Relaxed structures from a DFT study of Gd on In's site in In2O3 (Ia-3)

They can include metastable forms and reference structures, such as a clean host or a free molecule. Learned potentials proposed many of the starting structures, and made any amorphous part.

A periodic cell (GdIn31O48, charge +2), relaxed in DD-RSH-CAM:
80
Lattice="0 0 -10.1568 0 10.1568 0 10.1568 0 0" pbc="T T T"
O 3.748 1.397 -9.275
O 6.502 3.74 -9.189
O 8.772 8.809 -9.174
O 1.392 6.611 -9.134
O 9.097 1.47 -8.861
O 4.054 8.621 -8.906
O 0.969 3.736 -8.827
O 3.723 4.13 -8.756
O 6.068 6.491 -8.807
O 6.381 0.958 -8.728
O 8.803 6.033 -8.743
O 0.958 9.671 -8.158
In 5.097 2.595 -7.977
In 10.04 7.545 -7.872
Gd 3.085 -0.001 -7.618
In 7.929 0 -7.618
In 2.202 5.078 -7.618
In 7.264 5.078 -7.618
In 10.04 2.613 -7.365
In 5.097 7.561 -7.259
O 0.958 0.482 -7.082
O 8.803 4.124 -6.492
O 3.724 6.027 -6.48
O 6.381 9.198 -6.509
O 6.068 3.665 -6.429
O 0.969 6.42 -6.409
O 9.097 8.687 -6.376
O 4.054 1.535 -6.331
O 8.774 1.348 -6.062
O 1.392 3.544 -6.103
O 6.502 6.416 -6.047
O 3.748 8.759 -5.96
In 7.63 2.88 -5.077
In 0.008 5.048 -5.061
In 5.115 5.085 -5.071
In 5.116 0 -5.011
In 2.566 7.242 -5.041
In 7.596 7.923 -5.048
In 10.064 10.097 -5.039
In 2.621 2.301 -4.946
O 6.523 1.343 -4.103
O 3.713 3.788 -4.064
O 8.76 6.406 -4.088
O 1.406 8.797 -4.074
O 1.009 1.382 -3.864
O 9.219 3.643 -3.743
O 6.463 4.101 -3.666
O 1.371 6.035 -3.661
O 4.144 6.496 -3.734
O 6.095 8.739 -3.723
O 3.765 1.004 -3.61
O 8.824 9.152 -3.612
In 5.141 2.562 -2.859
In 0.018 7.6 -2.865
In 2.214 0 -2.54
In 7.294 -0.001 -2.54
In 2.919 5.078 -2.54
In 7.988 5.078 -2.54
In 0.019 2.556 -2.215
In 5.141 7.595 -2.221
O 8.824 1.004 -1.468
O 3.764 9.152 -1.47
O 6.095 1.418 -1.356
O 1.371 4.121 -1.418
O 6.463 6.056 -1.413
O 4.143 3.661 -1.346
O 9.219 6.514 -1.336
O 1.008 8.773 -1.217
O 1.407 1.359 -1.006
O 8.76 3.75 -0.992
O 3.713 6.369 -1.016
O 6.522 8.813 -0.976
In 5.115 0 -0.069
In 2.62 7.856 -0.133
In 10.065 0.059 -0.041
In 7.596 2.233 -0.031
In 2.566 2.914 -0.038
In 0.007 5.109 -0.018
In 5.115 5.071 -0.009
In 7.63 7.276 -0.003

A periodic cell (GdIn31O48), relaxed in DD-RSH-CAM:
80
Lattice="0 0 -10.1568 0 10.1568 0 10.1568 0 0" pbc="T T T"
O 3.725 1.381 -9.24
O 6.504 3.73 -9.189
O 1.415 6.402 -9.193
O 8.697 8.801 -9.189
O 4.138 8.645 -8.88
O 9.178 1.411 -8.811
O 0.975 3.65 -8.809
O 8.812 6.037 -8.751
O 6.068 6.472 -8.813
O 1.264 9.126 -8.808
O 6.417 0.965 -8.741
O 3.734 4.111 -8.744
In 5.098 2.563 -7.962
In 10.127 7.598 -7.974
Gd 2.864 0 -7.62
In 7.956 -0.001 -7.62
In 2.195 5.077 -7.62
In 7.28 5.078 -7.62
In 10.128 2.557 -7.266
In 5.099 7.592 -7.278
O 8.813 4.118 -6.489
O 3.735 6.044 -6.497
O 6.417 9.19 -6.499
O 1.264 1.03 -6.431
O 4.138 1.51 -6.36
O 6.068 3.683 -6.427
O 0.976 6.505 -6.431
O 9.178 8.745 -6.428
O 8.698 1.354 -6.051
O 6.505 6.425 -6.05
O 1.414 3.753 -6.046
O 3.724 8.774 -6.001
In 5.096 0.018 -5.058
In 10.12 0.02 -5.058
In 7.613 2.896 -5.072
In 0.002 5.088 -5.078
In 5.082 5.08 -5.08
In 2.548 7.264 -5.069
In 7.615 7.967 -5.083
In 2.524 2.229 -5.045
O 6.5 1.356 -4.091
O 3.666 3.746 -4.092
O 8.741 6.429 -4.11
O 1.411 8.816 -4.125
O 3.727 0.982 -3.653
O 0.966 1.421 -3.709
O 9.187 3.667 -3.73
O 6.426 4.109 -3.661
O 1.35 6.053 -3.663
O 4.112 6.49 -3.734
O 6.059 8.743 -3.732
O 8.804 9.183 -3.661
In 5.08 2.542 -2.879
In 10.155 7.615 -2.899
In 2.19 0 -2.541
In 7.271 -0.001 -2.541
In 2.888 5.078 -2.542
In 7.967 5.078 -2.541
In 10.156 2.541 -2.183
In 5.08 7.613 -2.204
O 8.805 0.972 -1.422
O 6.059 1.412 -1.351
O 1.35 4.103 -1.42
O 6.426 6.046 -1.422
O 9.188 6.488 -1.353
O 0.966 8.734 -1.374
O 3.727 9.174 -1.431
O 4.112 3.665 -1.349
O 1.412 1.339 -0.958
O 8.74 3.727 -0.973
O 3.666 6.41 -0.991
O 6.499 8.799 -0.992
In 7.615 2.188 0.001
In 2.548 2.891 -0.014
In 0.002 5.067 -0.005
In 5.082 5.075 -0.004
In 7.613 7.259 -0.011
In 2.524 7.926 -0.039
In 5.095 10.137 -0.025
In 10.121 10.135 -0.025

A periodic cell (GdIn31O48, charge +1, net moment 1 μB), relaxed in DD-RSH-CAM:
80
Lattice="0 0 -10.1568 0 10.1568 0 10.1568 0 0" pbc="T T T"
In 7.626 2.182 -10.15
O 3.699 1.357 -9.275
O 1.43 6.406 -9.197
O 8.707 8.807 -9.2
O 6.512 3.736 -9.091
O 4.134 8.645 -8.882
O 6.417 0.946 -8.764
O 9.172 1.403 -8.8
O 0.965 3.655 -8.801
O 3.731 4.108 -8.757
O 8.853 6.069 -8.78
O 6.085 6.489 -8.832
O 1.279 9.141 -8.806
In 5.055 2.504 -8.082
In 10.151 7.62 -7.983
In 7.351 5.158 -7.693
Gd 2.873 0.001 -7.621
In 2.185 5.075 -7.621
In 7.953 10.14 -7.625
In 10.114 2.55 -7.268
In 5.084 7.581 -7.29
O 8.688 4.09 -6.475
O 3.733 6.033 -6.483
O 6.424 9.143 -6.503
O 1.288 1.04 -6.428
O 4.182 1.555 -6.38
O 0.966 6.503 -6.439
O 9.181 8.742 -6.437
O 5.928 3.474 -6.308
O 6.496 6.327 -6.082
O 8.713 1.341 -6.04
O 1.359 3.758 -6.043
O 3.726 8.78 -6.011
In 5.099 0.002 -5.059
In 10.133 0.011 -5.059
In 10.144 5.104 -5.08
In 2.531 7.272 -5.075
In 7.62 7.953 -5.094
In 2.509 2.242 -5.041
In 7.682 2.835 -4.97
In 5.053 5.128 -5.004
O 6.498 1.334 -4.076
O 3.654 3.757 -4.086
O 8.728 6.425 -4.123
O 1.414 8.822 -4.135
O 3.726 0.989 -3.676
O 0.962 1.425 -3.703
O 9.203 3.678 -3.71
O 6.431 4.1 -3.673
O 1.342 6.06 -3.667
O 4.091 6.515 -3.721
O 6.066 8.723 -3.748
O 8.807 9.179 -3.669
In 5.071 2.535 -2.869
In 0 7.623 -2.905
In 2.189 0.003 -2.549
In 2.872 5.089 -2.531
In 7.966 5.082 -2.533
In 7.28 10.145 -2.541
In 0.001 2.533 -2.168
In 5.079 7.62 -2.204
O 8.804 0.97 -1.418
O 1.348 4.103 -1.419
O 6.425 6.041 -1.421
O 9.19 6.488 -1.369
O 0.971 8.738 -1.381
O 3.73 9.177 -1.446
O 6.061 1.419 -1.343
O 4.116 3.671 -1.344
O 1.408 1.342 -0.959
O 8.733 3.728 -0.957
O 3.667 6.415 -0.993
O 6.5 8.8 -1.01
In 2.53 2.897 -0.025
In 0.021 5.078 -0.018
In 5.075 5.091 -0.006
In 7.631 7.283 -0.044
In 2.525 7.933 -0.047
In 5.095 10.118 -0.045
In 10.127 10.137 -0.03

A periodic cell (GdIn31O48, charge +1, net moment 1 μB), relaxed in HSE06:
80
Lattice="0 0 -10.1568 0 10.1568 0 10.1568 0 0" pbc="T T T"
In 7.62 2.214 -10.141
O 3.711 1.336 -9.219
O 6.5 3.815 -9.165
O 1.377 6.393 -9.19
O 8.711 8.821 -9.187
O 5.946 6.638 -8.872
O 4.23 8.535 -8.89
O 9.184 1.422 -8.809
O 0.964 3.648 -8.806
O 8.723 6.065 -8.751
O 1.319 9.118 -8.802
O 6.414 1.002 -8.729
O 3.732 4.107 -8.739
In 10.121 7.607 -7.967
In 5.084 2.57 -7.944
In 7.955 0.015 -7.614
In 2.189 5.075 -7.613
In 7.304 5.051 -7.569
Gd 2.87 10.147 -7.597
In 10.141 2.548 -7.261
In 5.087 7.613 -7.141
O 1.29 1.002 -6.464
O 8.833 4.112 -6.482
O 3.734 6.037 -6.482
O 6.417 9.21 -6.483
O 4.132 1.507 -6.354
O 6.069 3.673 -6.408
O 0.967 6.509 -6.43
O 9.183 8.748 -6.427
O 6.523 6.415 -6.073
O 8.706 1.353 -6.042
O 1.424 3.749 -6.04
O 3.702 8.792 -5.982
In 10.13 0.024 -5.057
In 7.624 2.889 -5.051
In 0.008 5.084 -5.066
In 5.073 5.064 -5.061
In 2.531 7.259 -5.052
In 7.631 7.979 -5.074
In 5.098 0.037 -5.037
In 2.526 2.226 -5.038
O 6.51 1.359 -4.08
O 3.655 3.745 -4.085
O 8.729 6.428 -4.113
O 1.42 8.825 -4.127
O 0.969 1.428 -3.716
O 9.187 3.667 -3.722
O 1.339 6.051 -3.651
O 4.114 6.497 -3.735
O 6.06 8.738 -3.735
O 8.815 9.195 -3.653
O 3.735 0.978 -3.631
O 6.418 4.118 -3.645
In 5.079 2.546 -2.871
In 10.154 7.62 -2.903
In 2.192 0 -2.537
In 7.287 0.019 -2.542
In 2.868 5.066 -2.544
In 7.959 5.084 -2.538
In -0.001 2.541 -2.184
In 5.071 7.624 -2.206
O 8.816 0.981 -1.416
O 1.335 4.099 -1.416
O 6.417 6.061 -1.405
O 9.194 6.496 -1.351
O 0.954 8.732 -1.374
O 3.723 9.176 -1.398
O 6.071 1.449 -1.335
O 4.094 3.643 -1.341
O 1.421 1.331 -0.951
O 8.721 3.741 -0.962
O 3.639 6.4 -0.997
O 6.504 8.835 -1
In 7.642 7.315 -0.065
In 2.486 7.902 -0.064
In 5.109 0.016 -0.042
In 2.534 2.875 -0.003
In 5.047 5.061 -0.04
In 10.139 5.06 0
In 10.135 10.146 -0.017

A periodic cell (GdIn31O48, charge +1, net moment 1 μB), relaxed in DD-RSH-CAM:
80
Lattice="0 0 -10.1568 0 10.1568 0 10.1568 0 0" pbc="T T T"
In 10.144 5.053 -10.156
In 7.62 2.204 -10.141
O 3.726 1.377 -9.225
O 6.496 3.83 -9.153
O 1.359 6.399 -9.191
O 8.712 8.816 -9.195
O 5.928 6.682 -8.927
O 4.182 8.602 -8.855
O 9.181 1.415 -8.798
O 0.966 3.654 -8.796
O 3.732 4.123 -8.752
O 8.688 6.067 -8.76
O 1.287 9.117 -8.807
O 6.424 1.014 -8.732
In 10.114 7.607 -7.966
In 5.084 2.576 -7.945
Gd 2.873 -0.001 -7.615
In 7.953 0.017 -7.611
In 2.185 5.082 -7.614
In 7.351 4.999 -7.542
In 10.151 2.537 -7.252
In 5.055 7.652 -7.154
O 8.853 4.088 -6.455
O 3.731 6.049 -6.478
O 6.417 9.211 -6.471
O 1.279 1.016 -6.429
O 4.134 1.512 -6.354
O 6.085 3.668 -6.403
O 0.965 6.502 -6.434
O 9.172 8.754 -6.435
O 6.512 6.421 -6.143
O 8.707 1.35 -6.035
O 1.43 3.75 -6.038
O 3.699 8.8 -5.96
In 0.021 5.079 -5.06
In 5.075 5.065 -5.073
In 2.53 7.26 -5.054
In 7.626 7.975 -5.085
In 5.095 0.038 -5.033
In 10.127 0.02 -5.049
In 2.525 2.223 -5.032
In 7.631 2.873 -5.034
O 6.5 1.356 -4.068
O 3.666 3.742 -4.086
O 8.733 6.429 -4.122
O 1.407 8.815 -4.119
O 0.971 1.419 -3.697
O 9.19 3.669 -3.71
O 6.424 4.115 -3.658
O 1.348 6.053 -3.659
O 4.116 6.486 -3.735
O 6.061 8.737 -3.735
O 8.803 9.187 -3.661
O 3.73 0.98 -3.633
In 5.079 2.537 -2.874
In 0.001 7.624 -2.91
In 7.28 0.011 -2.538
In 2.872 5.068 -2.547
In 7.966 5.075 -2.545
In 2.189 10.153 -2.529
In 0 2.534 -2.174
In 5.071 7.621 -2.209
O 8.807 0.977 -1.41
O 4.091 3.642 -1.357
O 1.342 4.096 -1.411
O 6.431 6.057 -1.405
O 9.204 6.479 -1.368
O 0.962 8.731 -1.375
O 3.726 9.168 -1.403
O 6.066 1.433 -1.331
O 8.728 3.732 -0.956
O 3.654 6.4 -0.993
O 6.498 8.823 -1.002
O 1.414 1.335 -0.943
In 5.053 5.029 -0.074
In 7.682 7.321 -0.108
In 2.531 2.885 -0.003
In 2.509 7.914 -0.037
In 10.133 10.146 -0.019
In 5.099 10.155 -0.019
